Relaxed structures: CsH2AsO4

In CsH2AsO4, a fraction x of the As atoms was replaced by P. Every composition used one cell of 16 atoms with 2 of these sites, and the atoms and the lattice relaxed.

CsH2AsO4 (P21/m), unstable to distortion according to a learned potential, relaxed in r2SCAN+rVV10 (VASP):
{"group": "P2_1/m", "cell": {"a": 5.059, "b": 6.317, "c": 7.704, "beta": 105.81}, "sites": [["As", "2e", 0.4747, 0.25, 0.7521], ["Cs", "2e", 0.0009, 0.25, 0.2527], ["H", "2b", 0.5, 0, 0], ["H", "2e", 0.179, 0.75, 0.3851], ["O", "2e", 0.1359, 0.25, 0.6681], ["O", "2e", 0.3854, 0.75, 0.4298], ["O", "4f", 0.4033, 0.5296, 0.1243]]}

CsH2AsO4 (P21/m), unstable to distortion according to a learned potential, relaxed in PBEsol (SIESTA):
{"group": "P2_1/m", "cell": {"a": 5.099, "b": 6.315, "c": 7.901, "beta": 105.13}, "sites": [["As", "2e", 0.2942, 0.75, 0.7628], ["Cs", "2e", 0.2275, 0.75, 0.2617], ["H", "2b", 0.5, 0, 0], ["H", "2e", 0.1832, 0.25, 0.3575], ["O", "2e", 0.0086, 0.25, 0.405], ["O", "2e", 0.4602, 0.25, 0.3451], ["O", "4f", 0.2892, 0.5243, 0.8871]]}

Cs2H4AsPO8 (Pm), unstable to distortion according to a learned potential, relaxed in r2SCAN+rVV10 (VASP):
{"group": "Pm", "cell": {"a": 4.936, "b": 6.281, "c": 7.664, "beta": 105.87}, "sites": [["As", "1b", 0.5227, 0.5, 0.2404], ["Cs", "1a", 0.9969, 0, 0.2583], ["Cs", "1b", 0.9892, 0.5, 0.7432], ["H", "1a", 0.8389, 0, 0.6374], ["H", "1b", 0.1849, 0.5, 0.3883], ["H", "2c", 0.4893, 0.24, 0.9937], ["O", "1a", 0.1653, 0, 0.6704], ["O", "1a", 0.627, 0, 0.5972], ["O", "1b", 0.3973, 0.5, 0.4306], ["O", "1b", 0.8709, 0.5, 0.3162], ["O", "2c", 0.3925, 0.2781, 0.1187], ["O", "2c", 0.5826, 0.2011, 0.8692], ["P", "1a", 0.4779, 0, 0.7546]]}

Cs2H4AsPO8 (Pm), unstable to distortion according to a learned potential, relaxed in PBEsol (SIESTA):
{"group": "Pm", "cell": {"a": 4.98, "b": 6.238, "c": 7.842, "beta": 105.36}, "sites": [["As", "1a", 0.7008, 0, 0.2333], ["Cs", "1a", 0.773, 0, 0.7395], ["Cs", "1b", 0.2343, 0.5, 0.2669], ["H", "1a", 0.1801, 0, 0.3637], ["H", "1b", 0.8235, 0.5, 0.6524], ["H", "2c", 0.4997, 0.26, 0.9921], ["O", "1a", 0.0001, 0, 0.4105], ["O", "1a", 0.4446, 0, 0.3369], ["O", "1b", 0.007, 0.5, 0.6119], ["O", "1b", 0.5289, 0.5, 0.6679], ["O", "2c", 0.2944, 0.2936, 0.8755], ["O", "2c", 0.7121, 0.2286, 0.1102], ["P", "1b", 0.2954, 0.5, 0.7613]]}

CsH2PO4 (P21/m), unstable to distortion according to a learned potential, relaxed in PBE (VASP):
{"group": "P2_1/m", "cell": {"a": 4.954, "b": 6.452, "c": 7.997, "beta": 105.96}, "sites": [["Cs", "2e", 0.2177, 0.75, 0.2687], ["H", "2b", 0.5, 0, 0], ["H", "2e", 0.1626, 0.25, 0.3426], ["O", "2e", 0.0189, 0.75, 0.6203], ["O", "2e", 0.4617, 0.25, 0.3214], ["O", "4f", 0.304, 0.5512, 0.8804], ["P", "2e", 0.3077, 0.75, 0.7702]]}

CsH2PO4 (P21/m), unstable to distortion according to a learned potential, relaxed in r2SCAN+rVV10 (VASP):
{"group": "P2_1/m", "cell": {"a": 4.857, "b": 6.196, "c": 7.702, "beta": 107.33}, "sites": [["Cs", "2e", 0.0157, 0.25, 0.2625], ["H", "2b", 0.5, 0, 0], ["H", "2e", 0.1678, 0.75, 0.3609], ["O", "2e", 0.1546, 0.25, 0.6778], ["O", "2e", 0.3859, 0.75, 0.3992], ["O", "4f", 0.412, 0.5461, 0.1247], ["P", "2e", 0.476, 0.25, 0.7613]]}

CsH2PO4 (P21/m), unstable to distortion according to a learned potential, relaxed in PBEsol (SIESTA):
{"group": "P2_1/m", "cell": {"a": 4.871, "b": 6.15, "c": 7.727, "beta": 104.21}, "sites": [["Cs", "2e", 0.2266, 0.75, 0.2662], ["H", "2b", 0.5, 0, 0], ["H", "2e", 0.1779, 0.25, 0.3464], ["O", "2e", 0.0146, 0.75, 0.6137], ["O", "2e", 0.4599, 0.25, 0.3288], ["O", "4f", 0.2953, 0.5407, 0.8812], ["P", "2e", 0.2996, 0.75, 0.7665]]}
